Relaxed structures: RuNi6Zn

One point defect at a time was put into RuNi6Zn: Ni vacancy (next to 8 Ni and 4 Zn); Zn vacancy; Ru vacancy. The perfect cell has 32 atoms. Its lattice was held, and the atoms relaxed.

RuNi6Zn (P4/mmm), relaxed in r2SCAN:
{"group": "P4/mmm", "cell": {"a": 3.543, "c": 7.07}, "sites": [["Ni", "1a", 0, 0, 0], ["Ni", "1b", 0, 0, 0.5], ["Ni", "4i", 0, 0.5, 0.248], ["Ru", "1c", 0.5, 0.5, 0], ["Zn", "1d", 0.5, 0.5, 0.5]]}

A neutral Ni vacancy (next to 8 Ni and 4 Zn) in RuNi6Zn (P4/mmm), 32-atom cell, relaxed in r2SCAN:
{"group": "I4/mmm", "cell": {"a": 7.085, "c": 14.14}, "sites": [["Ni", "2b", 0, 0, 0.5], ["Ni", "4c", 0, 0.5, 0], ["Ni", "4d", 0, 0.5, 0.25], ["Ni", "4e", 0, 0, 0.2499], ["Ni", "16n", 0, 0.2506, 0.375], ["Ni", "16n", 0, 0.2511, 0.1267], ["Ru", "8f", 0.25, 0.25, 0.25], ["Zn", "8h", 0.2435, 0.2435, 0]]}

A neutral Ni vacancy (next to 8 Ni and 4 Zn) in RuNi6Zn (P4/mmm), 32-atom cell, relaxed in PBEsol:
{"group": "I4/mmm", "cell": {"a": 7.065, "c": 14.109}, "sites": [["Ni", "2b", 0, 0, 0.5], ["Ni", "4c", 0, 0.5, 0], ["Ni", "4d", 0, 0.5, 0.25], ["Ni", "4e", 0, 0, 0.2498], ["Ni", "16n", 0, 0.2504, 0.3748], ["Ni", "16n", 0, 0.2512, 0.1269], ["Ru", "8f", 0.25, 0.25, 0.25], ["Zn", "8h", 0.2432, 0.2432, 0]]}

A neutral Zn vacancy in RuNi6Zn (P4/mmm), 32-atom cell, spin-polarized, relaxed in r2SCAN:
{"group": "I4/mmm", "cell": {"a": 7.085, "c": 14.14}, "sites": [["Ni", "8f", 0.25, 0.25, 0.25], ["Ni", "8h", 0.2454, 0.2454, 0.5], ["Ni", "16n", 0, 0.2451, 0.3784], ["Ni", "16n", 0, 0.251, 0.1236], ["Ru", "4d", 0, 0.5, 0.25], ["Ru", "4e", 0, 0, 0.2504], ["Zn", "2a", 0, 0, 0], ["Zn", "4c", 0, 0.5, 0]]}

A neutral Zn vacancy in RuNi6Zn (P4/mmm), 32-atom cell, spin-polarized, relaxed in PBEsol:
{"group": "I4/mmm", "cell": {"a": 7.065, "c": 14.109}, "sites": [["Ni", "8f", 0.25, 0.25, 0.25], ["Ni", "8h", 0.2457, 0.2457, 0.5], ["Ni", "16n", 0, 0.2463, 0.3756], ["Ni", "16n", 0, 0.2506, 0.1257], ["Ru", "4d", 0, 0.5, 0.25], ["Ru", "4e", 0, 0, 0.2507], ["Zn", "2a", 0, 0, 0], ["Zn", "4c", 0, 0.5, 0]]}

A neutral Ru vacancy in RuNi6Zn (P4/mmm), 32-atom cell, spin-polarized, relaxed in r2SCAN:
{"group": "I4/mmm", "cell": {"a": 7.085, "c": 14.14}, "sites": [["Ni", "8f", 0.25, 0.25, 0.25], ["Ni", "8h", 0.2446, 0.2446, 0.5], ["Ni", "16n", 0, 0.2457, 0.3766], ["Ni", "16n", 0, 0.251, 0.1255], ["Ru", "2a", 0, 0, 0], ["Ru", "4c", 0, 0.5, 0], ["Zn", "4d", 0, 0.5, 0.25], ["Zn", "4e", 0, 0, 0.2504]]}

A neutral Ru vacancy in RuNi6Zn (P4/mmm), 32-atom cell, spin-polarized, relaxed in PBEsol:
{"group": "I4/mmm", "cell": {"a": 7.065, "c": 14.109}, "sites": [["Ni", "8f", 0.25, 0.25, 0.25], ["Ni", "8h", 0.247, 0.247, 0], ["Ni", "16n", 0, 0.2478, 0.1225], ["Ni", "16n", 0, 0.2506, 0.3762], ["Ru", "2b", 0, 0, 0.5], ["Ru", "4c", 0, 0.5, 0], ["Zn", "4d", 0, 0.5, 0.25], ["Zn", "4e", 0, 0, 0.2489]]}
